Relaxed structures: Ag7Cu3

Films of Ag7Cu3 were cut with (110) or (101) faces. Each has the bulk's composition, and bare surfaces. The in-plane lattice was held at the bulk's, and all atoms relaxed.

The (101) surface of Ag7Cu3 (P4/mmm), 8.5 Å film, relaxed in r2SCAN:
30
Lattice="18.5998 0 0 0 2.9096 0 0 0 21.0776" pbc="T T F"
Ag 11.214 0 6.736
Cu 0.894 1.455 6.726
Ag 4.941 1.455 7.034
Ag 15.165 0 7.286
Cu 17.84 0 7.71
Ag 8.957 1.455 7.659
Ag 2.668 0 7.954
Ag 12.987 1.455 8.392
Ag 6.743 0 8.68
Cu 16.441 1.455 9.06
Cu 0.614 1.455 9.193
Ag 10.68 0 9.51
Ag 4.452 1.455 9.794
Ag 14.611 0 10.289
Cu 17.708 0 10.539
Ag 8.408 1.455 10.539
Ag 2.205 0 10.788
Ag 12.364 1.455 11.284
Ag 6.136 0 11.568
Cu 16.202 1.455 11.884
Cu 0.375 1.455 12.017
Ag 10.073 0 12.397
Ag 3.829 1.455 12.686
Ag 14.148 0 13.123
Cu 17.576 0 13.368
Ag 7.859 1.455 13.419
Ag 1.651 0 13.791
Ag 11.875 1.455 14.043
Ag 5.602 0 14.342
Cu 15.923 1.455 14.351

The (101) surface of Ag7Cu3 (P4/mmm), 8.5 Å film, relaxed in PBEsol:
30
Lattice="18.5308 0 0 0 2.8694 0 0 0 21.0776" pbc="T T F"
Cu 0.919 1.435 6.731
Ag 11.166 0 6.798
Ag 4.92 1.435 7.079
Ag 15.08 0 7.321
Cu 17.757 0 7.675
Ag 8.924 1.435 7.711
Ag 2.665 0 7.989
Ag 12.928 1.435 8.436
Ag 6.711 0 8.705
Cu 16.381 1.435 9.056
Cu 0.607 1.435 9.179
Ag 10.637 0 9.534
Ag 4.428 1.435 9.802
Ag 14.567 0 10.294
Cu 17.642 0 10.539
Ag 8.377 1.435 10.539
Ag 2.186 0 10.783
Ag 12.326 1.435 11.275
Ag 6.117 0 11.544
Cu 16.147 1.435 11.898
Cu 0.373 1.435 12.022
Ag 10.043 0 12.373
Ag 3.825 1.435 12.641
Ag 14.089 0 13.089
Cu 17.528 0 13.403
Ag 7.83 1.435 13.367
Ag 1.674 0 13.757
Ag 11.834 1.435 13.999
Ag 5.588 0 14.279
Cu 15.835 1.435 14.347
